Relaxed structures: PdAl

The amount of Sn in PdAl was varied, by putting it in place of one Pd atom in cells of 64, 32 and 16 atoms. In each cell the atoms and the lattice relaxed.

PdAl (Pm-3m), relaxed in SCAN (VASP):
{"group": "Pm-3m", "cell": {"a": 3.032}, "sites": [["Al", "1b", 0.5, 0.5, 0.5], ["Pd", "1a", 0, 0, 0]]}

PdAl (Pm-3m), relaxed in WC (SIESTA):
{"group": "Pm-3m", "cell": {"a": 3.055}, "sites": [["Al", "1b", 0.5, 0.5, 0.5], ["Pd", "1a", 0, 0, 0]]}

Sn substituting for Pd in PdAl (Pm-3m), 3.12% Sn, relaxed in r2SCAN (our DFT code):
{"group": "Im-3m", "cell": {"a": 12.254}, "sites": [["Al", "16f", 0.1314, 0.1314, 0.1314], ["Al", "48k", 0.1241, 0.3753, 0.3753], ["Pd", "6b", 0, 0, 0.5], ["Pd", "8c", 0.25, 0.25, 0.25], ["Pd", "12d", 0, 0.25, 0.5], ["Pd", "12e", 0, 0, 0.2487], ["Pd", "24h", 0, 0.2496, 0.2496], ["Sn", "2a", 0, 0, 0]]}

Sn substituting for Pd in PdAl (Pm-3m), 3.12% Sn, relaxed in PBEsol (our DFT code):
{"group": "Im-3m", "cell": {"a": 12.219}, "sites": [["Al", "16f", 0.1314, 0.1314, 0.1314], ["Al", "48k", 0.1241, 0.3753, 0.3753], ["Pd", "6b", 0, 0, 0.5], ["Pd", "8c", 0.25, 0.25, 0.25], ["Pd", "12d", 0, 0.25, 0.5], ["Pd", "12e", 0, 0, 0.2489], ["Pd", "24h", 0, 0.2496, 0.2496], ["Sn", "2a", 0, 0, 0]]}

Sn substituting for Pd in PdAl (Pm-3m), 3.12% Sn, relaxed in HSE06 (our DFT code):
{"group": "Im-3m", "cell": {"a": 12.261}, "sites": [["Al", "16f", 0.1316, 0.1316, 0.1316], ["Al", "48k", 0.124, 0.3754, 0.3754], ["Pd", "6b", 0, 0, 0.5], ["Pd", "8c", 0.25, 0.25, 0.25], ["Pd", "12d", 0, 0.25, 0.5], ["Pd", "12e", 0, 0, 0.2483], ["Pd", "24h", 0, 0.2495, 0.2495], ["Sn", "2a", 0, 0, 0]]}

Sn substituting for Pd in PdAl (Pm-3m), 3.12% Sn, relaxed in HISS (our DFT code):
{"group": "Im-3m", "cell": {"a": 12.239}, "sites": [["Al", "16f", 0.1315, 0.1315, 0.1315], ["Al", "48k", 0.1241, 0.3754, 0.3754], ["Pd", "6b", 0, 0, 0.5], ["Pd", "8c", 0.25, 0.25, 0.25], ["Pd", "12d", 0, 0.25, 0.5], ["Pd", "12e", 0, 0, 0.2482], ["Pd", "24h", 0, 0.2495, 0.2495], ["Sn", "2a", 0, 0, 0]]}

Sn substituting for Pd in PdAl (Pm-3m), 6.25% Sn, relaxed in r2SCAN (our DFT code):
{"group": "Fm-3m", "cell": {"a": 12.299}, "sites": [["Al", "32f", 0.1235, 0.1235, 0.3765], ["Al", "32f", 0.1317, 0.1317, 0.1317], ["Pd", "4b", 0, 0, 0.5], ["Pd", "8c", 0.25, 0.25, 0.25], ["Pd", "24d", 0, 0.25, 0.25], ["Pd", "24e", 0, 0, 0.2482], ["Sn", "4a", 0, 0, 0]]}

Sn substituting for Pd in PdAl (Pm-3m), 6.25% Sn, relaxed in PBEsol (our DFT code):
{"group": "Fm-3m", "cell": {"a": 12.266}, "sites": [["Al", "32f", 0.1235, 0.1235, 0.3765], ["Al", "32f", 0.1317, 0.1317, 0.1317], ["Pd", "4b", 0, 0, 0.5], ["Pd", "8c", 0.25, 0.25, 0.25], ["Pd", "24d", 0, 0.25, 0.25], ["Pd", "24e", 0, 0, 0.2483], ["Sn", "4a", 0, 0, 0]]}

Sn substituting for Pd in PdAl (Pm-3m), 6.25% Sn, relaxed in HSE06 (our DFT code):
{"group": "Fm-3m", "cell": {"a": 12.306}, "sites": [["Al", "32f", 0.1233, 0.1233, 0.3767], ["Al", "32f", 0.132, 0.132, 0.132], ["Pd", "4b", 0, 0, 0.5], ["Pd", "8c", 0.25, 0.25, 0.25], ["Pd", "24d", 0, 0.25, 0.25], ["Pd", "24e", 0, 0, 0.2479], ["Sn", "4a", 0, 0, 0]]}

Sn substituting for Pd in PdAl (Pm-3m), 6.25% Sn, relaxed in HISS (our DFT code):
{"group": "Fm-3m", "cell": {"a": 12.282}, "sites": [["Al", "32f", 0.1233, 0.1233, 0.3767], ["Al", "32f", 0.1319, 0.1319, 0.1319], ["Pd", "4b", 0, 0, 0.5], ["Pd", "8c", 0.25, 0.25, 0.25], ["Pd", "24d", 0, 0.25, 0.25], ["Pd", "24e", 0, 0, 0.2478], ["Sn", "4a", 0, 0, 0]]}

Sn substituting for Pd in PdAl (Pm-3m), 12.5% Sn, relaxed in r2SCAN (our DFT code):
{"group": "Pm-3m", "cell": {"a": 6.196}, "sites": [["Al", "8g", 0.2598, 0.2598, 0.2598], ["Pd", "1b", 0.5, 0.5, 0.5], ["Pd", "3c", 0, 0.5, 0.5], ["Pd", "3d", 0, 0, 0.5], ["Sn", "1a", 0, 0, 0]]}

Sn substituting for Pd in PdAl (Pm-3m), 12.5% Sn, relaxed in PBEsol (our DFT code):
{"group": "Pm-3m", "cell": {"a": 6.179}, "sites": [["Al", "8g", 0.2597, 0.2597, 0.2597], ["Pd", "1b", 0.5, 0.5, 0.5], ["Pd", "3c", 0, 0.5, 0.5], ["Pd", "3d", 0, 0, 0.5], ["Sn", "1a", 0, 0, 0]]}

Sn substituting for Pd in PdAl (Pm-3m), 12.5% Sn, relaxed in rev-vdW-DF2 (VASP):
{"group": "Pm-3m", "cell": {"a": 6.222}, "sites": [["Al", "8g", 0.2602, 0.2602, 0.2602], ["Pd", "1b", 0.5, 0.5, 0.5], ["Pd", "3c", 0, 0.5, 0.5], ["Pd", "3d", 0, 0, 0.5], ["Sn", "1a", 0, 0, 0]]}

Sn substituting for Pd in PdAl (Pm-3m), 12.5% Sn, relaxed in SCAN (VASP):
{"group": "Pm-3m", "cell": {"a": 6.154}, "sites": [["Al", "8g", 0.2596, 0.2596, 0.2596], ["Pd", "1b", 0.5, 0.5, 0.5], ["Pd", "3c", 0, 0.5, 0.5], ["Pd", "3d", 0, 0, 0.5], ["Sn", "1a", 0, 0, 0]]}

Sn substituting for Pd in PdAl (Pm-3m), 12.5% Sn, relaxed in HSE06 (our DFT code):
{"group": "Pm-3m", "cell": {"a": 6.199}, "sites": [["Al", "8g", 0.2598, 0.2598, 0.2598], ["Pd", "1b", 0.5, 0.5, 0.5], ["Pd", "3c", 0, 0.5, 0.5], ["Pd", "3d", 0, 0, 0.5], ["Sn", "1a", 0, 0, 0]]}

Sn substituting for Pd in PdAl (Pm-3m), 12.5% Sn, relaxed in HISS (our DFT code):
{"group": "Pm-3m", "cell": {"a": 6.185}, "sites": [["Al", "8g", 0.2597, 0.2597, 0.2597], ["Pd", "1b", 0.5, 0.5, 0.5], ["Pd", "3c", 0, 0.5, 0.5], ["Pd", "3d", 0, 0, 0.5], ["Sn", "1a", 0, 0, 0]]}

Sn substituting for Pd in PdAl (Pm-3m), 12.5% Sn, relaxed in WC (SIESTA):
{"group": "Pm-3m", "cell": {"a": 6.205}, "sites": [["Al", "8g", 0.2598, 0.2598, 0.2598], ["Pd", "1b", 0.5, 0.5, 0.5], ["Pd", "3c", 0, 0.5, 0.5], ["Pd", "3d", 0, 0, 0.5], ["Sn", "1a", 0, 0, 0]]}
